Relaxed structures: Ho2O3

Films of Ho2O3 were cut with (0001) or (10-11) faces. Each has the bulk's composition, and bare surfaces. The in-plane lattice was held at the bulk's, and all atoms relaxed.

Ho2O3 (P-3m1), spin-polarized, not the ground state, relaxed in PBEsol (our DFT code):
{"group": "P-3m1", "cell": {"a": 3.621, "c": 5.759}, "sites": [["Ho", "2d", "1/3", "2/3", 0.2452], ["O", "1a", 0, 0, 0], ["O", "2d", "1/3", "2/3", 0.6465]]}

Ho2O3 (P-3m1), spin-polarized, not the ground state, relaxed in r2SCAN (VASP):
{"group": "P-3m1", "cell": {"a": 3.646, "c": 5.82}, "sites": [["Ho", "2d", "1/3", "2/3", 0.2465], ["O", "1a", 0, 0, 0], ["O", "2d", "1/3", "2/3", 0.6465]]}

Ho2O3 (P-3m1), spin-polarized, not the ground state, relaxed in r2SCAN-L (VASP):
{"group": "P-3m1", "cell": {"a": 3.652, "c": 5.833}, "sites": [["Ho", "2d", "1/3", "2/3", 0.246], ["O", "1a", 0, 0, 0], ["O", "2d", "1/3", "2/3", 0.6469]]}

The (0001) surface of Ho2O3 (P-3m1), 11.5 Å film, spin-polarized, not the ground state, relaxed in PBEsol (our DFT code):
10
Lattice="3.621 0 0 -1.8105 3.1358 0 0 0 22.8293" pbc="T T F"
O 0 2.091 6.456
Ho 1.81 1.045 7.103
O 0 0 8.536
Ho 0 2.091 9.959
O 1.81 1.045 10.585
O 0 2.091 12.244
Ho 1.81 1.045 12.87
O 0 0 14.293
Ho 0 2.091 15.726
O 1.81 1.045 16.373
